K3BiS4 (Cmc21)

This crystal was modelled from K3SbS4 (Cmc21) by replacing Sb by Bi.

Method
The geometry is from PBE (GPAW, 550 eV cutoff) under symmetry constraints. Single-point runs followed with the hybrid PBE0 (VASP) and mBJ (VASP). Values from the machine-learned potential PET-OMat-S+D3(BJ) follow a separate relaxation.

Computing times, on virtual CPUs of a shared server
Method | k-points | One run
PBE (GPAW) | 3×3×3 | 4.7 min on 2 CPUs
mBJ (VASP) | 3×3×3 | not given
PBE0 (VASP) | 2×2×2 | not given
PET-OMat-S+D3(BJ) | n/a | under 1 s on 1 CPU
One run is the wall time to compute the 16-atom cell from scratch, at fixed geometry with those k-points, plus any analysis of its bands, orbitals and charges, which differs between methods.

Spin-orbit coupling is left out of the properties listed below, though the crystal holds Bi. The formation energy's elemental references include the S8 molecule.

Structure
Orthorhombic, Cmc21 (No. 36), with a = 10.928 Å, b = 11.573 Å, c = 7.876 Å
S 4a (0, 0.5672, 0.167), 4a (0, 0.0845, 0.731), 8b (0.1845, 0.2281, 0.339)
K 4a (0, 0.2986, 0.019), 8b (0.2230, 0.0323, 0.012)
Bi 4a (0, 0.2434, 0.519)

Properties
Band gap (eV): PBE gives 1.22, PBE0 gives 2.91, mBJ gives 1.95
Formation energy (eV/atom): PBE gives −0.782, PET-OMat-S+D3(BJ) gives −0.878
Volume per atom (Å³): PBE gives 31.13, PET-OMat-S+D3(BJ) gives 28.45
Harmonic-mean electron mass (m_e): PBE gives 1.013, mBJ gives 1.698
Harmonic-mean hole mass (m_e): PBE gives 1.45, mBJ gives 1.81

In PBE the gap is direct; the valence edge is mainly S p; the conduction edge is mainly S p and Bi s.

Stability
At 0 K, PET-OMat-S+D3(BJ) finds almost no stiffness against one strain. PBE+D3 in the program VASP and local-orbital PBE+D3 in the program SIESTA relax the crystal into a higher symmetry, or very nearly so.